Relaxed structures: TaCo2Cu

One point defect at a time was put into TaCo2Cu: Co vacancy; Cu-on-Co antisite; Ta-on-Co antisite. The perfect cell has 32 atoms. Its lattice was held, and the atoms relaxed.

A neutral Co vacancy in TaCo2Cu (P4/mmm), 32-atom cell, relaxed in r2SCAN:
{"group": "Immm", "cell": {"a": 7.597, "b": 7.597, "c": 13.356}, "sites": [["Co", "2b", 0, 0.5, 0.5], ["Co", "2c", 0, 0, 0.5], ["Co", "2d", 0, 0.5, 0], ["Co", "4i", 0, 0, 0.2472], ["Co", "4j", 0, 0.5, 0.2532], ["Co", "8k", 0.25, 0.25, 0.25], ["Co", "8n", 0.2458, 0.2484, 0.5], ["Cu", "8l", 0, 0.25, 0.3741], ["Cu", "8l", 0, 0.2504, 0.1237], ["Ta", "8m", 0.2454, 0, 0.1221], ["Ta", "8m", 0.2496, 0.5, 0.1262]]}

A neutral Co vacancy in TaCo2Cu (P4/mmm), 32-atom cell, relaxed in PBEsol:
{"group": "Immm", "cell": {"a": 7.559, "b": 7.559, "c": 13.359}, "sites": [["Co", "2b", 0, 0.5, 0.5], ["Co", "2c", 0, 0, 0.5], ["Co", "2d", 0, 0.5, 0], ["Co", "4i", 0, 0, 0.2472], ["Co", "4j", 0, 0.5, 0.2533], ["Co", "8k", 0.25, 0.25, 0.25], ["Co", "8n", 0.2461, 0.2482, 0.5], ["Cu", "8l", 0, 0.2501, 0.3741], ["Cu", "8l", 0, 0.2504, 0.1236], ["Ta", "8m", 0.2454, 0, 0.1221], ["Ta", "8m", 0.2498, 0.5, 0.1263]]}

A neutral Cu-on-Co antisite in TaCo2Cu (P4/mmm), 32-atom cell, relaxed in r2SCAN:
{"group": "Immm", "cell": {"a": 7.597, "b": 7.597, "c": 13.356}, "sites": [["Co", "2b", 0, 0.5, 0.5], ["Co", "2c", 0, 0, 0.5], ["Co", "2d", 0, 0.5, 0], ["Co", "4i", 0, 0, 0.2492], ["Co", "4j", 0, 0.5, 0.2482], ["Co", "8k", 0.25, 0.25, 0.25], ["Co", "8n", 0.2483, 0.2524, 0.5], ["Cu", "2a", 0, 0, 0], ["Cu", "8l", 0, 0.2481, 0.1249], ["Cu", "8l", 0, 0.2487, 0.3746], ["Ta", "8m", 0.2431, 0.5, 0.3717], ["Ta", "8m", 0.2498, 0, 0.3757]]}

A neutral Cu-on-Co antisite in TaCo2Cu (P4/mmm), 32-atom cell, relaxed in PBEsol:
{"group": "Immm", "cell": {"a": 7.559, "b": 7.559, "c": 13.359}, "sites": [["Co", "2a", 0, 0, 0], ["Co", "2c", 0, 0, 0.5], ["Co", "2d", 0, 0.5, 0], ["Co", "4i", 0, 0, 0.2517], ["Co", "4j", 0, 0.5, 0.2508], ["Co", "8k", 0.25, 0.25, 0.25], ["Co", "8n", 0.2482, 0.2476, 0], ["Cu", "2b", 0, 0.5, 0.5], ["Cu", "8l", 0, 0.2513, 0.1254], ["Cu", "8l", 0, 0.2518, 0.3751], ["Ta", "8m", 0.2433, 0, 0.1283], ["Ta", "8m", 0.2498, 0.5, 0.1243]]}

A neutral Ta-on-Co antisite in TaCo2Cu (P4/mmm), 32-atom cell, relaxed in r2SCAN:
{"group": "Immm", "cell": {"a": 7.597, "b": 7.597, "c": 13.356}, "sites": [["Co", "2b", 0, 0.5, 0.5], ["Co", "2c", 0, 0, 0.5], ["Co", "2d", 0, 0.5, 0], ["Co", "4i", 0, 0, 0.2468], ["Co", "4j", 0, 0.5, 0.2481], ["Co", "8k", 0.25, 0.25, 0.25], ["Co", "8n", 0.2443, 0.2516, 0.5], ["Cu", "8l", 0, 0.2457, 0.3742], ["Cu", "8l", 0, 0.2553, 0.1289], ["Ta", "2a", 0, 0, 0], ["Ta", "8m", 0.238, 0.5, 0.3699], ["Ta", "8m", 0.2486, 0, 0.3761]]}

A neutral Ta-on-Co antisite in TaCo2Cu (P4/mmm), 32-atom cell, relaxed in PBEsol:
{"group": "Immm", "cell": {"a": 7.559, "b": 7.559, "c": 13.359}, "sites": [["Co", "2a", 0, 0, 0], ["Co", "2c", 0, 0, 0.5], ["Co", "2d", 0, 0.5, 0], ["Co", "4i", 0, 0, 0.2516], ["Co", "4j", 0, 0.5, 0.2529], ["Co", "8k", 0.25, 0.25, 0.25], ["Co", "8n", 0.2447, 0.2485, 0], ["Cu", "8l", 0, 0.2448, 0.3712], ["Cu", "8l", 0, 0.2541, 0.1257], ["Ta", "2b", 0, 0.5, 0.5], ["Ta", "8m", 0.2385, 0, 0.1301], ["Ta", "8m", 0.2487, 0.5, 0.1239]]}
